Mn4Ni5PdCu2 (I4mm)

Mn4Ni5PdCu2 was modelled from Mn2Pd3Cu (P4/mmm) by replacing 83.3% of the Pd by Ni in an ordered pattern.

Structure relaxed by r2SCAN in the program VASP. Relaxed separately: PBEsol (Quantum ESPRESSO) and the machine-learned potential MACE-MPA-0.

Computing times, on virtual CPUs of a shared Intel Xeon server
Method | k-points | One run
r2SCAN (VASP) | 7×7×7 | not given
PBEsol (Quantum ESPRESSO) | 7×7×7 | 6.1 min on 16 CPUs
MACE-MPA-0 | n/a | under 1 s on 1 CPU
One run is the wall time to compute the 12-atom cell from scratch, at fixed geometry with those k-points, plus any analysis of its bands, orbitals and charges, which differs between methods.

r2SCAN tends to overstate a metal's moments. The formation energy's elemental references include antiferromagnetic fcc Mn. The spins were started parallel, and another order may lie lower.

The crystal is tetragonal (I4mm). Its primitive cell in fractional coordinates:
a, b, c = 4.156, 4.156, 9.044 Å; α, β, γ = 103.28°, 103.28°, 90°
Mn 0.0829 0.0829 0.1658
Mn 0.5829 0.5829 0.1658
Mn 0.4121 0.4121 0.8242
Mn 0.9121 0.9121 0.8242
Cu 0.2549 0.2549 0.5099
Cu 0.7549 0.7549 0.5099
Ni 0.9979 0.4979 0.9958
Ni 0.4969 0.9969 0.9938
Ni 0.1707 0.6707 0.3415
Ni 0.3312 0.8312 0.6623
Ni 0.8325 0.3325 0.665
Pd 0.6709 0.1709 0.3418

Method | Formation energy (eV/atom) | Spin moment per atom (μB) | Volume per atom (Å³) | Bulk modulus (GPa)
r2SCAN | −0.205 | 1.58 | 12.31 | n/a
PBEsol | 0.006 | 1.45 | 11.82 | n/a
MACE-MPA-0 | −0.045 | n/a | 12.64 | 153

It has no band gap in r2SCAN.

At 0 K, MACE-MPA-0 finds no imaginary vibration in a supercell of 48 atoms. Its r2SCAN energy of mixing from Mn2Pd3Cu and Mn2Ni3Cu in the P4/mmm structure is +21 meV/atom.